Relaxed structures: BN

One point defect at a time was put into BN: N vacancy; B interstitial; N interstitial. The perfect cell has 32 atoms. Its lattice was held, and the atoms relaxed.

A neutral N vacancy in BN (F-43m), 32-atom cell, spin-polarized, relaxed in PBE:
{"group": "I-43m", "cell": {"a": 7.249}, "sites": [["B", "8c", 0.1295, 0.1295, 0.1295], ["B", "24g", 0.1246, 0.1246, 0.6257], ["N", "6b", 0, 0, 0.5], ["N", "24g", 0, 0.2494, 0.7506]]}

A neutral B interstitial in BN (F-43m), 32-atom cell, relaxed in PBE:
{"group": "I-42m", "cell": {"a": 7.249, "c": 7.249}, "sites": [["B", "2b", 0, 0, 0.5], ["B", "4c", 0, 0.5, 0], ["B", "4e", 0, 0, 0.0989], ["B", "8i", 0.246, 0.246, 0.9982], ["B", "16j", 0.002, 0.2571, 0.7385], ["N", "8i", 0.1271, 0.1271, 0.3808], ["N", "8i", 0.1351, 0.1351, 0.8438], ["N", "16j", 0.1185, 0.3725, 0.1213]]}

A neutral N interstitial in BN (F-43m), 32-atom cell, spin-polarized, relaxed in PBE:
{"group": "I-42m", "cell": {"a": 7.249, "c": 7.249}, "sites": [["B", "8i", 0.1283, 0.1283, 0.1192], ["B", "8i", 0.1318, 0.1318, 0.6554], ["B", "16j", 0.1184, 0.3733, 0.3782], ["N", "2a", 0, 0, 0], ["N", "4c", 0, 0.5, 0], ["N", "4e", 0, 0, 0.4117], ["N", "8i", 0.2431, 0.2431, 0.5022], ["N", "16j", 0.0018, 0.2583, 0.7629]]}
